Computed properties of Na2FeSnSe4 (I-4)

Na2FeSnSe4 was built from Na2MnSnSe4 (I-4) by replacing Mn by Fe.

PBEsol: plane-wave DFT (VASP), gave the structure
HSE06: hybrid DFT (VASP), at the PBEsol geometry
MACE-MPA-0: machine-learned potential, relaxed for itself

Computing times, on virtual CPUs of a shared Intel Xeon server
Method | k-points | One run
PBEsol (VASP) | 4×4×3 | not given
r2SCAN (VASP) | 4×4×3 | not given
HSE06 (VASP) | 2×2×2 | not given
MACE-MPA-0 | n/a | under 1 s on 1 CPU
PBEsol+DMFT (w2dynamics) | 6×6×6 | 8.9 min on 8 CPUs
One run is the wall time to compute the 16-atom cell from scratch, at fixed geometry with those k-points, plus any analysis of its bands, orbitals and charges, which differs between methods. DMFT's k-points and times are for primitive cells, which can have fewer atoms, and one run covers its bands and all the iterations of its loop.

Bulk Na2FeSnSe4 was computed with one antiparallel order, which can lower its symmetry. At its relaxed geometry under PBEsol, the parallel order ends about 20 meV per magnetic atom lower, so the moment, gap and stability given are not the ground state's.

The crystal is tetragonal (I-4). Its 16-atom cell in extended XYZ format, in Å:
16
Lattice="0 6.6706 0 0 0 6.6706 10.0905 0 0" pbc="T T T"
Na 0 0 0
Na 2.523 0 3.335
Na 5.045 3.335 3.335
Na 7.568 3.335 0
Fe 5.045 0 0
Fe 0 3.335 3.335
Se 6.181 5.355 5.067
Se 8.954 1.732 4.651
Se 1.136 4.651 4.939
Se 3.909 1.604 5.355
Se 1.136 2.02 1.732
Se 3.909 5.067 1.315
Se 6.181 1.315 1.604
Se 8.954 4.939 2.02
Sn 2.523 3.335 0
Sn 7.568 0 3.335

Na has 4 Se at 2.89 to 2.93 Å; Fe has 4 Se at 2.36 Å; Sn has 4 Se at 2.58 Å.

Method | Band gap (eV) | Formation energy (eV/atom) | Volume per atom (Å³) | Bulk modulus (GPa)
PBEsol | 0.00 | −0.551 | 28.06 | n/a
HSE06 | 2.04 | n/a | n/a | n/a
MACE-MPA-0 | n/a | −0.611 | 28.77 | 23

It has no band gap in PBEsol. Dynamical mean-field theory (PBEsol+DMFT in w2dynamics; U = 6.6 eV and J = 0.82 eV on Fe d; a static U of 3 eV on Se p) describes the paramagnet at 600 K. Such results depend on U and J, and a gap is typically 0.6 eV off. The paramagnet is an insulator, whose states are 77% Fe d just below the gap and 26% just above. It has a gap of about 0.6 eV and unscreened d moments of up to 3.8 μB.

At 0 K, MACE-MPA-0 finds no imaginary vibration in a supercell of 64 atoms.